Relaxed structures: Zr2Ti2CrN5

One point defect at a time was put into Zr2Ti2CrN5: N vacancy (next to 1 Cr, 1 Ti and 4 Zr); Cr vacancy; Zr vacancy. The perfect cell has 50 atoms. Its lattice was held, and the atoms relaxed.

Zr2Ti2CrN5 (I4/mmm), spin-polarized, relaxed in r2SCAN+rVV10:
{"group": "I4/mmm", "cell": {"a": 3.112, "c": 21.83}, "sites": [["Cr", "2a", 0, 0, 0], ["N", "2b", 0, 0, 0.5], ["N", "4e", 0, 0, 0.099], ["N", "4e", 0, 0, 0.2979], ["Ti", "4e", 0, 0, 0.2045], ["Zr", "4e", 0, 0, 0.4]]}

A neutral N vacancy (next to 1 Cr, 1 Ti and 4 Zr) in Zr2Ti2CrN5 (I4/mmm), 50-atom cell, spin-polarized, relaxed in r2SCAN:
{"group": "I4", "cell": {"a": 6.974, "c": 21.879}, "sites": [["Cr", "2a", 0, 0, 0.7984], ["Cr", "8c", 0.1008, 0.6996, 0.3004], ["N", "2a", 0, 0, 0.0986], ["N", "2a", 0, 0, 0.3001], ["N", "2a", 0, 0, 0.5019], ["N", "2a", 0, 0, 0.6981], ["N", "8c", 0.0986, 0.6974, 0.3991], ["N", "8c", 0.1003, 0.6998, 0.5977], ["N", "8c", 0.1004, 0.6998, 0.2009], ["N", "8c", 0.1009, 0.7022, 0.7999], ["N", "8c", 0.1019, 0.7003, 0.0024], ["Ti", "2a", 0, 0, 0.0071], ["Ti", "2a", 0, 0, 0.5951], ["Ti", "8c", 0.098, 0.6995, 0.0953], ["Ti", "8c", 0.0988, 0.6969, 0.5043], ["Zr", "2a", 0, 0, 0.2002], ["Zr", "2a", 0, 0, 0.4003], ["Zr", "8c", 0.0999, 0.7006, 0.7003], ["Zr", "8c", 0.1028, 0.6982, 0.9]]}

A neutral N vacancy (next to 1 Cr, 1 Ti and 4 Zr) in Zr2Ti2CrN5 (I4/mmm), 50-atom cell, spin-polarized, relaxed in PBEsol:
{"group": "I4", "cell": {"a": 6.911, "c": 21.659}, "sites": [["Cr", "2a", 0, 0, 0.7962], ["Cr", "8c", 0.1003, 0.6991, 0.3002], ["N", "2a", 0, 0, 0.0985], ["N", "2a", 0, 0, 0.3002], ["N", "2a", 0, 0, 0.5025], ["N", "2a", 0, 0, 0.6979], ["N", "8c", 0.0978, 0.6973, 0.3993], ["N", "8c", 0.1002, 0.6997, 0.2005], ["N", "8c", 0.1003, 0.6997, 0.5974], ["N", "8c", 0.1008, 0.7036, 0.8002], ["N", "8c", 0.1018, 0.7009, 0.0027], ["Ti", "2a", 0, 0, 0.0072], ["Ti", "2a", 0, 0, 0.5963], ["Ti", "8c", 0.0985, 0.6969, 0.5033], ["Ti", "8c", 0.0988, 0.6992, 0.0962], ["Zr", "2a", 0, 0, 0.2014], ["Zr", "2a", 0, 0, 0.3991], ["Zr", "8c", 0.0999, 0.7003, 0.7015], ["Zr", "8c", 0.1029, 0.6986, 0.8991]]}

A neutral N vacancy (next to 1 Cr, 1 Ti and 4 Zr) in Zr2Ti2CrN5 (I4/mmm), 50-atom cell, spin-polarized, relaxed in r2SCAN+rVV10:
{"group": "I4", "cell": {"a": 6.959, "c": 21.83}, "sites": [["Cr", "2a", 0, 0, 0.7983], ["Cr", "8c", 0.1006, 0.6996, 0.3004], ["N", "2a", 0, 0, 0.0986], ["N", "2a", 0, 0, 0.3001], ["N", "2a", 0, 0, 0.502], ["N", "2a", 0, 0, 0.6981], ["N", "8c", 0.0984, 0.6975, 0.3991], ["N", "8c", 0.1002, 0.6998, 0.5977], ["N", "8c", 0.1003, 0.6998, 0.2009], ["N", "8c", 0.1009, 0.7021, 0.7999], ["N", "8c", 0.1019, 0.7003, 0.0024], ["Ti", "2a", 0, 0, 0.007], ["Ti", "2a", 0, 0, 0.5952], ["Ti", "8c", 0.0981, 0.6996, 0.0954], ["Ti", "8c", 0.0989, 0.6969, 0.5041], ["Zr", "2a", 0, 0, 0.2002], ["Zr", "2a", 0, 0, 0.4003], ["Zr", "8c", 0.0999, 0.7006, 0.7003], ["Zr", "8c", 0.1025, 0.6987, 0.9]]}

A neutral Cr vacancy in Zr2Ti2CrN5 (I4/mmm), 50-atom cell, spin-polarized, relaxed in r2SCAN:
{"group": "I4/m", "cell": {"a": 6.974, "c": 21.879}, "sites": [["Cr", "8h", 0.1062, 0.6971, 0.5], ["N", "2b", 0, 0, 0.5], ["N", "4e", 0, 0, 0.1057], ["N", "4e", 0, 0, 0.2984], ["N", "8h", 0.106, 0.673, 0], ["N", "16i", 0.1002, 0.6996, 0.2019], ["N", "16i", 0.1006, 0.7002, 0.4014], ["Ti", "4e", 0, 0, 0.205], ["Ti", "16i", 0.1032, 0.6979, 0.2955], ["Zr", "4e", 0, 0, 0.4003], ["Zr", "16i", 0.098, 0.7029, 0.0983]]}

A neutral Cr vacancy in Zr2Ti2CrN5 (I4/mmm), 50-atom cell, spin-polarized, relaxed in PBEsol:
{"group": "I4/m", "cell": {"a": 6.911, "c": 21.659}, "sites": [["Cr", "8h", 0.109, 0.6951, 0.5], ["N", "2b", 0, 0, 0.5], ["N", "4e", 0, 0, 0.1056], ["N", "4e", 0, 0, 0.2984], ["N", "8h", 0.1059, 0.6726, 0], ["N", "16i", 0.1, 0.7, 0.2024], ["N", "16i", 0.1003, 0.7, 0.4008], ["Ti", "4e", 0, 0, 0.2045], ["Ti", "16i", 0.1015, 0.6988, 0.2965], ["Zr", "4e", 0, 0, 0.4019], ["Zr", "16i", 0.0986, 0.7022, 0.0977]]}

A neutral Cr vacancy in Zr2Ti2CrN5 (I4/mmm), 50-atom cell, spin-polarized, relaxed in r2SCAN+rVV10:
{"group": "I4/m", "cell": {"a": 6.959, "c": 21.83}, "sites": [["Cr", "8h", 0.1065, 0.6971, 0.5], ["N", "2b", 0, 0, 0.5], ["N", "4e", 0, 0, 0.1056], ["N", "4e", 0, 0, 0.2984], ["N", "8h", 0.106, 0.6734, 0], ["N", "16i", 0.1002, 0.6996, 0.2019], ["N", "16i", 0.1006, 0.7002, 0.4014], ["Ti", "4e", 0, 0, 0.2049], ["Ti", "16i", 0.1029, 0.698, 0.2957], ["Zr", "4e", 0, 0, 0.4004], ["Zr", "16i", 0.0981, 0.7029, 0.0983]]}

A neutral Zr vacancy in Zr2Ti2CrN5 (I4/mmm), 50-atom cell, spin-polarized, relaxed in r2SCAN:
{"group": "I4", "cell": {"a": 6.974, "c": 21.879}, "sites": [["Cr", "2a", 0, 0, 0.6019], ["Cr", "8c", 0.0942, 0.7111, 0.1031], ["N", "2a", 0, 0, 0.0965], ["N", "2a", 0, 0, 0.3037], ["N", "2a", 0, 0, 0.5019], ["N", "2a", 0, 0, 0.699], ["N", "2a", 0, 0, 0.8955], ["N", "8c", 0.0992, 0.6999, 0.3969], ["N", "8c", 0.0997, 0.7, 0.0011], ["N", "8c", 0.1016, 0.6851, 0.2], ["N", "8c", 0.1029, 0.7019, 0.8016], ["N", "8c", 0.1093, 0.7015, 0.6004], ["Ti", "2a", 0, 0, 0.3985], ["Ti", "2a", 0, 0, 0.8027], ["Ti", "8c", 0.09, 0.7142, 0.3025], ["Ti", "8c", 0.1051, 0.6996, 0.8941], ["Zr", "2a", 0, 0, 0.9981], ["Zr", "8c", 0.1003, 0.6996, 0.5007], ["Zr", "8c", 0.1199, 0.6955, 0.7003]]}

A neutral Zr vacancy in Zr2Ti2CrN5 (I4/mmm), 50-atom cell, spin-polarized, relaxed in PBEsol:
{"group": "I4", "cell": {"a": 6.911, "c": 21.659}, "sites": [["Cr", "2a", 0, 0, 0.6017], ["Cr", "8c", 0.0929, 0.714, 0.104], ["N", "2a", 0, 0, 0.0986], ["N", "2a", 0, 0, 0.3031], ["N", "2a", 0, 0, 0.5012], ["N", "2a", 0, 0, 0.6992], ["N", "2a", 0, 0, 0.8955], ["N", "8c", 0.0993, 0.7003, 0.3965], ["N", "8c", 0.0999, 0.6999, 0.001], ["N", "8c", 0.1006, 0.6883, 0.2001], ["N", "8c", 0.1017, 0.701, 0.8018], ["N", "8c", 0.1095, 0.7031, 0.6004], ["Ti", "2a", 0, 0, 0.3981], ["Ti", "2a", 0, 0, 0.8022], ["Ti", "8c", 0.0918, 0.7111, 0.3011], ["Ti", "8c", 0.1018, 0.7003, 0.895], ["Zr", "2a", 0, 0, 0.9989], ["Zr", "8c", 0.1008, 0.6995, 0.5017], ["Zr", "8c", 0.1183, 0.6964, 0.6991]]}

A neutral Zr vacancy in Zr2Ti2CrN5 (I4/mmm), 50-atom cell, spin-polarized, relaxed in r2SCAN+rVV10:
{"group": "I4", "cell": {"a": 6.959, "c": 21.83}, "sites": [["Cr", "2a", 0, 0, 0.6018], ["Cr", "8c", 0.0944, 0.7106, 0.1031], ["N", "2a", 0, 0, 0.0969], ["N", "2a", 0, 0, 0.3035], ["N", "2a", 0, 0, 0.5019], ["N", "2a", 0, 0, 0.699], ["N", "2a", 0, 0, 0.8956], ["N", "8c", 0.0992, 0.6999, 0.3969], ["N", "8c", 0.0997, 0.7, 0.0012], ["N", "8c", 0.1014, 0.6856, 0.2], ["N", "8c", 0.1024, 0.7017, 0.8016], ["N", "8c", 0.1085, 0.7015, 0.6004], ["Ti", "2a", 0, 0, 0.3985], ["Ti", "2a", 0, 0, 0.8027], ["Ti", "8c", 0.0904, 0.7137, 0.3023], ["Ti", "8c", 0.1044, 0.6997, 0.8943], ["Zr", "2a", 0, 0, 0.9984], ["Zr", "8c", 0.1003, 0.6996, 0.5006], ["Zr", "8c", 0.1196, 0.6956, 0.7003]]}
